AgTaWMo (Pmmm)

AgTaWMo was built from TiTaWMo (Pmmm) by replacing Ti by Ag.

Our DFT code relaxed the cell in r2SCAN, with our DFT code's soft PAW datasets, plane waves to 500 eV, Gaussian smearing of 0.1 eV. A copy was also relaxed with the hybrid HSE06 (our DFT code).

Computing times, on virtual CPUs of a shared Intel Xeon server
Method | k-points | One run
r2SCAN (our DFT code) | 11×8×8 | 66 s on 1 CPU
rSCAN (VASP) | 11×8×8 | not given
HSE06 (our DFT code) | 9×7×7 | 75 s on 2 CPUs
HSEsol (our DFT code) | 9×7×7 | 69 s on 2 CPUs
One run is the wall time to compute the 4-atom cell from scratch, at fixed geometry with those k-points, plus any analysis of its bands, orbitals and charges, which differs between methods.

The cell's proportions changed by 79% as it relaxed. The plasma energy is the unscreened one, from the bands' slopes on the Fermi surface, which was sampled on a fine grid of its own, and not on the k-mesh. It is not the plasmon's energy, which is shifted by transitions between bands. Among metals that have been measured, Drude fits to optical data mostly come within 10% of such values for simple and noble metals. They are up to about 40% lower for transition metals and their compounds, and lower still for strongly correlated ones. The mean over directions is a root mean square. Spin-orbit coupling can matter with Ta and W: in tests on metals with 5d elements, it lowered the plasma energy by 5% typically and 17% at most. The resistivity is only the part that phonons cause in a perfect, ordered crystal, by the Boltzmann equation with harmonic phonons and no thermal expansion. In tests, half of 74 compounds measured 1.1 to 2 times r2SCAN's value, or 1.2 to 2.1 times PBEsol's, in part from their defects. A quarter measured more, carbides often several times as much, and a few about a third less than was computed. Spin-orbit coupling is left out, and can matter with Ta or W: in tests with Ta, W, Re, Ir and Pt, leaving it out put the resistivity 4 to 36% low. The mean over directions is the inverse of the mean conductivity, and is near a polycrystal's value. HSE06 tends to make a metal's bands too wide and its moments too large, so a GGA is often nearer to measurement.

data_AgTaWMo
_symmetry_space_group_name_H-M 'Pmmm'
_symmetry_Int_Tables_number 47
_cell_length_a 3.429
_cell_length_b 4.336
_cell_length_c 4.438
_cell_angle_alpha 90
_cell_angle_beta 90
_cell_angle_gamma 90
loop_
_atom_site_label
_atom_site_fract_x
_atom_site_fract_y
_atom_site_fract_z
Ag1 0 0 0
Mo1 0.5 0 0.5
Ta1 0.5 0.5 0
W1 0 0.5 0.5

Formation energy (eV/atom): r2SCAN gives 0.396, HSE06 gives 0.438
Volume per atom (Å³): r2SCAN gives 16.50, HSE06 gives 16.48
Resistivity from phonons at 300 K (mean over directions), in μΩ cm: r2SCAN gives 30.1
Drude plasma energy (mean over directions), in eV: r2SCAN gives 4.98

It has no band gap in r2SCAN, and the states at the Fermi level are mainly Mo d and Ta d. It has none in HSE06 or HSEsol either. The force field EAM has no result, as it relaxes the crystal to another structure.

At 0 K, r2SCAN finds no imaginary vibration in a supercell of 144 atoms. In r2SCAN it is unstable against its elements.